Computed properties of AsBi2P3 (Cm)

This crystal was built from AsP5 (Cm) by replacing 40% of the P by Bi in an ordered pattern.

Method
The DFT code relaxed the cell in r2SCAN+D3(BJ), with the DFT code's soft PAW datasets, plane waves to 500 eV, Gaussian smearing of 0.1 eV. A copy was also relaxed with the hybrid HSE06+D3(BJ) and rVV10.

Computing times, on virtual CPUs of a shared AMD EPYC server
Method | k-points | One run
r2SCAN+D3(BJ) | 11×11×11 | 2.4 min on 2 CPUs
rVV10 | 11×11×11 | 3.9 min on 1 CPU
HSE06+D3(BJ) | 10×10×10 | 74 s on 16 CPUs
One run is the wall time to compute the 6-atom cell from scratch, at fixed geometry with those k-points, plus any analysis of its bands, orbitals and charges, which differs between methods.

A machine-learned potential finds that this structure, once disturbed, distorts and gains at least 59 meV per atom. Spin-orbit coupling is left out of the properties listed below, though the crystal holds Bi. The formation energy's elemental references include orthorhombic P. HSE06+D3(BJ): In tests on layered crystals, this functional made a layer's own lattice about 1% too small, and put the layers about 3% too close.

Structure
data_AsBi2P3
_symmetry_space_group_name_H-M 'Cm'
_symmetry_Int_Tables_number 8
_cell_length_a 11.629
_cell_length_b 3.754
_cell_length_c 8.272
_cell_angle_alpha 90
_cell_angle_beta 120.99
_cell_angle_gamma 90
loop_
_atom_site_label
_atom_site_fract_x
_atom_site_fract_y
_atom_site_fract_z
P1 0.9654 0 0.5043
Bi1 0.7385 0 0.8794
Bi2 0.6134 0 0.2441
P2 0.4102 0 0.3082
P3 0.1834 0 0.622
As1 0.0008 0 0.9656

Properties
Property | r2SCAN+D3(BJ) | HSE06+D3(BJ) | rVV10
Band gap (eV) | 0.04 | 0.07 | 0.00
Formation energy (eV/atom) | 0.127 | 0.150 | 0.131
Volume per atom (Å³) | 25.80 | 23.66 | 26.99

Stability
In r2SCAN+D3(BJ) it is unstable against its elements.